Relaxed structures: AgGaS2

One point defect at a time was put into AgGaS2: Ga vacancy; Ag vacancy; Ag interstitial. The perfect cell has 32 atoms. Its lattice was held, and the atoms relaxed.

AgGaS2 (I-42d), relaxed in PBE (VASP):
{"group": "I-42d", "cell": {"a": 5.772, "c": 10.615}, "sites": [["Ag", "4a", 0, 0, 0], ["Ga", "4b", 0, 0, 0.5], ["S", "8d", 0.2139, 0.25, 0.625]]}

A neutral Ga vacancy in AgGaS2 (I-42d), 32-atom cell, spin-polarized, relaxed in PBE (VASP):
{"group": "I-4", "cell": {"a": 8.162, "c": 21.23}, "sites": [["Ag", "4e", 0, 0, 0.239], ["Ag", "4f", 0, 0.5, 0.5032], ["Ag", "8g", 0.2397, 0.751, 0.8735], ["Ga", "2a", 0, 0, 0], ["Ga", "2b", 0, 0, 0.5], ["Ga", "2c", 0, 0.5, 0.25], ["Ga", "8g", 0.2432, 0.2449, 0.8723], ["S", "8g", 0.0148, 0.7637, 0.0612], ["S", "8g", 0.0159, 0.2656, 0.3123], ["S", "8g", 0.0171, 0.271, 0.8117], ["S", "8g", 0.0199, 0.7693, 0.5641]]}

A neutral Ag vacancy in AgGaS2 (I-42d), 32-atom cell, spin-polarized, relaxed in PBE (VASP):
{"group": "I-4", "cell": {"a": 8.162, "c": 21.23}, "sites": [["Ag", "2a", 0, 0, 0], ["Ag", "2b", 0, 0, 0.5], ["Ag", "2c", 0, 0.5, 0.25], ["Ag", "8g", 0.2405, 0.2531, 0.8708], ["Ga", "4e", 0, 0, 0.2465], ["Ga", "4f", 0, 0.5, 0.0007], ["Ga", "8g", 0.2457, 0.7516, 0.8728], ["S", "8g", 0.0153, 0.2669, 0.0637], ["S", "8g", 0.0164, 0.7691, 0.3126], ["S", "8g", 0.0182, 0.2679, 0.5626], ["S", "8g", 0.0219, 0.7576, 0.8077]]}

A neutral Ag interstitial in AgGaS2 (I-42d), 32-atom cell, relaxed in PBE (VASP):
33
Lattice="5.7716 -5.7716 0 -5.7716 -5.7716 0 0 5.7716 -10.615" pbc="T T T"
S -1.982 -1.206 -9.527
S 1.466 -4.142 -9.413
S 4.113 -1.407 -9.392
S 1.599 1.479 -9.324
Ag 0.156 -1.936 -8.71
Ga 2.917 0.05 -8.076
Ga -3.166 0.068 -7.965
Ag -0.148 2.851 -8.025
Ag 0.922 -3.668 -6.757
S -1.518 1.187 -6.718
S -1.484 -4.558 -6.634
S -4.488 -1.353 -6.632
S 1.493 -1.123 -6.647
Ag -2.923 -2.898 -5.382
Ga -0.14 -5.905 -5.286
Ag 3.105 -2.906 -5.259
Ga -0.048 0.066 -5.337
S 1.128 -4.344 -4.067
S -1.303 -1.423 -4.086
S -4.624 -4.231 -4.009
S -1.39 -7.152 -3.842
Ag 2.873 -5.715 -2.782
Ga -0.112 -2.874 -2.755
Ga -0.065 -8.612 -2.636
Ag -3.12 -5.675 -2.611
S 1.379 -7.284 -1.417
S -1.557 -4.073 -1.414
S 4.251 -4.103 -1.379
S 1.305 -1.668 -1.413
Ga 2.812 -8.55 -0.111
Ag 5.75 -5.724 -0.09
Ag -0.062 -5.621 -0.097
Ga 2.766 -2.884 -0.108
